Relaxed structures: Ba2OTe

In Ba2OTe, every Ba atom was replaced by Ca or Sr. Each began in the structure of Ba2OTe, and the atoms and the lattice relaxed within its symmetry.

Ca2OTe (P4/nmm), relaxed in LDA (GPAW):
{"group": "P4/nmm", "origin": 2, "cell": {"a": 4.419, "c": 8.808}, "sites": [["Ca", "2a", 0.25, 0.75, 0], ["Ca", "2c", 0.25, 0.25, 0.6731], ["O", "2c", 0.25, 0.25, 0.9219], ["Te", "2c", 0.25, 0.25, 0.3124]]}

Ca2OTe (P4/nmm), relaxed in MS-B86bl (VASP):
{"group": "P4/nmm", "origin": 2, "cell": {"a": 4.573, "c": 9.157}, "sites": [["Ca", "2a", 0.25, 0.75, 0], ["Ca", "2c", 0.25, 0.25, 0.674], ["O", "2c", 0.25, 0.25, 0.9227], ["Te", "2c", 0.25, 0.25, 0.3151]]}

Sr2OTe (P4/nmm), relaxed in MS-B86bl (VASP):
{"group": "P4/nmm", "origin": 2, "cell": {"a": 4.841, "c": 9.655}, "sites": [["O", "2c", 0.25, 0.25, 0.9181], ["Sr", "2a", 0.25, 0.75, 0], ["Sr", "2c", 0.25, 0.25, 0.671], ["Te", "2c", 0.25, 0.25, 0.3092]]}

Sr2OTe (P4/nmm), held on the lattice of Ba2OTe, relaxed in LDA (GPAW):
{"group": "P4/nmm", "origin": 2, "cell": {"a": 4.961, "c": 9.858}, "sites": [["O", "2c", 0.25, 0.25, 0.9226], ["Sr", "2a", 0.25, 0.75, 0], ["Sr", "2c", 0.25, 0.25, 0.6848], ["Te", "2c", 0.25, 0.25, 0.3021]]}

Sr2OTe (P4/nmm), held on the lattice of Ba2OTe, relaxed in MS-B86bl (VASP):
{"group": "P4/nmm", "origin": 2, "cell": {"a": 5.11, "c": 10.149}, "sites": [["O", "2c", 0.25, 0.25, 0.9217], ["Sr", "2a", 0.25, 0.75, 0], ["Sr", "2c", 0.25, 0.25, 0.6856], ["Te", "2c", 0.25, 0.25, 0.3048]]}
